Relaxed structures: YFe2Si2

Biaxial strain was applied to YFe2Si2 in the (001) plane. Positive strain is tensile. Indices refer to the conventional cell of the ordered crystal (I4/mmm). The atoms and the rest of the lattice relaxed, so that the only stress is the imposed one.

YFe2Si2 (I4/mmm), -1% biaxial strain in the (001) plane, relaxed in PBEsol (GPAW):
{"group": "I4/mmm", "cell": {"a": 3.88, "c": 9.585}, "sites": [["Fe", "4d", 0, 0.5, 0.25], ["Si", "4e", 0, 0, 0.3686], ["Y", "2a", 0, 0, 0]]}

YFe2Si2 (I4/mmm), +1% biaxial strain in the (001) plane, relaxed in PBEsol (GPAW):
{"group": "I4/mmm", "cell": {"a": 3.958, "c": 9.396}, "sites": [["Fe", "4d", 0, 0.5, 0.25], ["Si", "4e", 0, 0, 0.3657], ["Y", "2a", 0, 0, 0]]}

YFe2Si2 (I4/mmm), +2% biaxial strain in the (001) plane, relaxed in PBEsol (GPAW):
{"group": "I4/mmm", "cell": {"a": 3.997, "c": 9.314}, "sites": [["Fe", "4d", 0, 0.5, 0.25], ["Si", "4e", 0, 0, 0.3643], ["Y", "2a", 0, 0, 0]]}

YFe2Si2 (I4/mmm), +2% biaxial strain in the (001) plane, other dimensions held, relaxed in PBEsol (GPAW):
{"group": "I4/mmm", "cell": {"a": 3.997, "c": 9.486}, "sites": [["Fe", "4d", 0, 0.5, 0.25], ["Si", "4e", 0, 0, 0.3642], ["Y", "2a", 0, 0, 0]]}
